Al8As7Sb (Pm)

The starting structure is that of AlAs (P6_3mc), with 1/8 of the As replaced by Sb in one ordered arrangement.

Method
VASP relaxed the cell in PBEsol, with PBE PAW potentials (Al, As, Sb), a 370 eV cutoff, Gaussian smearing of 0.02 eV. That geometry also served for the hybrid HSE06@PBE (GPAW). A copy was also relaxed with the machine-learned potential PET-OMat-S.

Computing times, on virtual CPUs of a shared Intel Xeon server
Method | k-points | One run
PBEsol (VASP) | 3×7×3 | not given
r2SCAN (VASP) | 3×7×3 | not given
HSE06@PBE (GPAW) | 2×4×2 | 3.1 min on 4 CPUs
PET-OMat-S | n/a | under 1 s on 1 CPU
One run is the wall time to compute the 16-atom cell from scratch, at fixed geometry with those k-points, plus any analysis of its bands, orbitals and charges, which differs between methods.

Structure
The crystal is monoclinic (Pm). Its primitive cell in extended XYZ format, in Å:
16
Lattice="9.6698 0 0.0001 0 4.051 0 -0.4955 0 9.6576" pbc="T T T"
Al 7.942 0 1.613
Al 6.051 2.026 8.043
Al 5.541 2.026 4.134
Al 4.003 0 0.624
Al 2.892 0 6.401
Al 1.304 2.026 3.248
Al 0.336 2.026 8.85
Al 8.599 0 5.682
As 5.799 0 9.416
As 4.315 2.026 6.274
As 1.731 0 8.579
As 1.144 0 4.646
As 9.345 2.026 1.39
As 8.301 2.026 7.055
As 6.921 0 3.87
Sb 3.721 2.026 2.225

Stability
At 0 K, PBEsol finds no imaginary vibration at the zone centre.

Properties
Property | PBEsol | HSE06@PBE | PET-OMat-S
Band gap (eV) | 1.17 | 1.91 | n/a
Formation energy (eV/atom) | −0.377 | n/a | −0.423
Volume per atom (Å³) | 23.64 | n/a | 24.31
Bulk modulus (GPa) | 69 | n/a | 66

In PBEsol the gap is direct; the valence edge is mainly Sb p and As p; the conduction edge is mainly Al s and As s.